Computed properties of Ta3Nb3HgSn (R3)

This crystal was built from Nb6InSn (Pm-3; itself made from Nb3Sn by substitution) by replacing In by Hg, then replacing 50% of the Nb by Ta in an ordered pattern.

Method
PBE: plane-wave DFT (VASP), gave the structure
SevenNet-l3i5: machine-learned potential, relaxed for itself
LAK: meta-GGA DFT (VASP), at the PBE geometry

Computing times, on virtual CPUs of a shared server
Method | k-points | One run
PBE (VASP) | 7×7×7 | 4.2 min on 1 CPU
LAK (VASP) | 7×7×7 | 1.8 min on 8 CPUs
SevenNet-l3i5 | n/a | under 1 s on 1 CPU
One run is the wall time to compute the 8-atom cell from scratch, at fixed geometry with those k-points, plus any analysis of its bands, orbitals and charges, which differs between methods.

The density of states is a broadened average over interpolated bands, and can be 20% or more from the value at the Fermi level itself.

Structure
data_Ta3Nb3HgSn
_symmetry_space_group_name_H-M 'R3'
_symmetry_Int_Tables_number 146
_cell_length_a 7.435
_cell_length_b 7.435
_cell_length_c 9.392
_cell_angle_alpha 90
_cell_angle_beta 90
_cell_angle_gamma 120
loop_
_atom_site_label
_atom_site_fract_x
_atom_site_fract_y
_atom_site_fract_z
Ta1 0.2418 0.2399 0.2529
Nb1 0.4197 0.0883 0.0804
Hg1 0 0 0.9975
Sn1 0 0 0.5026

Properties
Property | PBE | SevenNet-l3i5 | LAK
Formation energy (eV/atom) | 0.063 | 0.014 | n/a
Volume per atom (Å³) | 18.73 | 18.89 | n/a
Bulk modulus (GPa) | n/a | 175 | n/a
Density of states within 0.4 eV of E_F (states/eV per atom) | 1.18 | n/a | 1.07

It has no band gap in PBE, and the states at the Fermi level are mainly Nb d and Ta d.

Stability
At 0 K, SevenNet-l3i5 finds no imaginary vibration in a supercell of 64 atoms. In PBE it is unstable against its elements.